Computed properties of MgNiTh2N4 (Pmm2)

MgNiTh2N4 was built from MgThN2 (Pmmn) by replacing 50% of the Mg by Zn in an ordered pattern, then replacing Zn by Ni.

Method
Our DFT code relaxed the cell in r2SCAN, with our DFT code's soft PAW datasets, plane waves to 500 eV, Gaussian smearing of 0.1 eV. A copy was also relaxed with PBEsol (our DFT code), the machine-learned potential MACE-MPA-0 and the hybrid HSE06 (our DFT code).

Computing times, on virtual CPUs of a shared AMD EPYC server
Method | k-points | One run
r2SCAN (our DFT code) | 11×9×5 | 1.7 min on 1 CPU
PBEsol (our DFT code) | 11×9×5 | 71 s on 1 CPU
SCAN (VASP) | 11×9×5 | not given
mTASK (VASP) | 11×9×5 | not given
HSE06 (our DFT code) | 10×9×5 | 2.2 min on 6 CPUs
MACE-MPA-0 | n/a | under 1 s on 1 CPU
One run is the wall time to compute the 8-atom cell from scratch, at fixed geometry with those k-points, plus any analysis of its bands, orbitals and charges, which differs between methods.

The properties listed below are for a state with no moment on Ni. The density of states is a broadened average over interpolated bands, and can be 20% or more from the value at the Fermi level itself.

Structure
Orthorhombic, Pmm2 (No. 25), with a = 3.757 Å, b = 4.175 Å, c = 7.672 Å
N 1b (0, 1/2, 0.087), 1c (1/2, 0, 0.923), 1b (0, 1/2, 0.538), 1c (1/2, 0, 0.471)
Ni 1a (0, 0, 0.027)
Mg 1d (1/2, 1/2, 0.953)
Th 1a (0, 0, 0.658), 1d (1/2, 1/2, 0.345)

Stability
At 0 K, r2SCAN finds no imaginary vibration at the zone centre, though MACE-MPA-0 finds it unstable, with imaginary vibration at the zone centre (down to 111i cm⁻¹).

Properties
Property | r2SCAN | PBEsol | MACE-MPA-0 | HSE06
Formation energy (eV/atom) | −1.085 | −0.985 | −1.006 | −0.983
Volume per atom (Å³) | 15.04 | 14.63 | 15.39 | 14.90
Bulk modulus (GPa) | n/a | 111 | n/a | 116
Density of states at E_F (states/eV per atom) | 0.20 | 0.25 | n/a | n/a
Shear modulus (GPa) | n/a | 34 | n/a | 35
Debye temperature from elasticity (K) | n/a | 272 | n/a | 276
Highest phonon at Γ (cm⁻¹) | 601 | 611 | 551 | 610

It has no band gap in r2SCAN, and the states at the Fermi level are mainly Ni d and N p.